Crystal record: B3Al3P2Sb4 (P3m1)

This crystal was modelled from Ga3Al3As2Sb4 (P3m1; itself made from GaSb by substitution) by replacing As by P, then replacing Ga by B.

Our DFT code relaxed the cell in r2SCAN, with our DFT code's soft PAW datasets, plane waves to 500 eV, Gaussian smearing of 0.1 eV. A copy was also relaxed with the hybrid HSE06 (our DFT code) and PBEsol (our DFT code).

Computing times, on virtual CPUs of a shared AMD EPYC server
Method | k-points | One run
r2SCAN (our DFT code) | 10×10×2 | 48 s on 1 CPU
PBEsol (our DFT code) | 10×10×2 | 32 s on 1 CPU
LAK (VASP) | 10×10×2 | not given
HSE06 (our DFT code) | 10×10×2 | 64 s on 6 CPUs
One run is the wall time to compute the 12-atom cell from scratch, at fixed geometry with those k-points, plus any analysis of its bands, orbitals and charges, which differs between methods.

An atom moved by 1.4 Å as the cell relaxed, so its bonds may not be those that it was built with. The cell's proportions changed by 61% as it relaxed. A machine-learned potential finds that this structure, once disturbed, distorts and gains at least 52 meV per atom. The formation energy's elemental references include orthorhombic P. HSE06 tends to make a metal's bands too wide and its moments too large, so a GGA is often nearer to measurement. The density of states is a broadened average over interpolated bands, and can be 20% or more from the value at the Fermi level itself.

Property | r2SCAN | HSE06 | PBEsol
Formation energy (eV/atom) | 0.244 | 0.222 | 0.206
Volume per atom (Å³) | 20.02 | 19.56 | 19.03
Density of states within 0.4 eV of E_F (states/eV per atom) | 0.30 | 0.27 | 0.34
Highest phonon at Γ (cm⁻¹) | 810 | 833 | 793

It has no band gap in r2SCAN, and the states at the Fermi level are mainly Sb p and Al p. It has none in HSE06 either. The machine-learned potential MACE-MPA-0 disagrees on the highest TO phonon at Γ, giving 560 cm⁻¹.

At 0 K, r2SCAN finds it unstable, with imaginary vibration at the zone centre (down to 34i cm⁻¹). In r2SCAN it is unstable against its elements.

The crystal is trigonal (P3m1). Its primitive cell in extended XYZ format, in Å:
12
Lattice="3.2168 0 0 -1.6084 2.7859 0 0 0 26.8027" pbc="T T T"
Al 0 0 4.959
Al 1.608 0.929 10.341
Al 0 0 23.097
B 1.608 0.929 26.132
B 0 0 14.648
B 1.608 0.929 17.201
P 0 0 16.564
P 0 0 25.527
Sb 0 0 7.787
Sb 1.608 0.929 1.682
Sb 1.608 0.929 13.456
Sb 1.608 0.929 19.517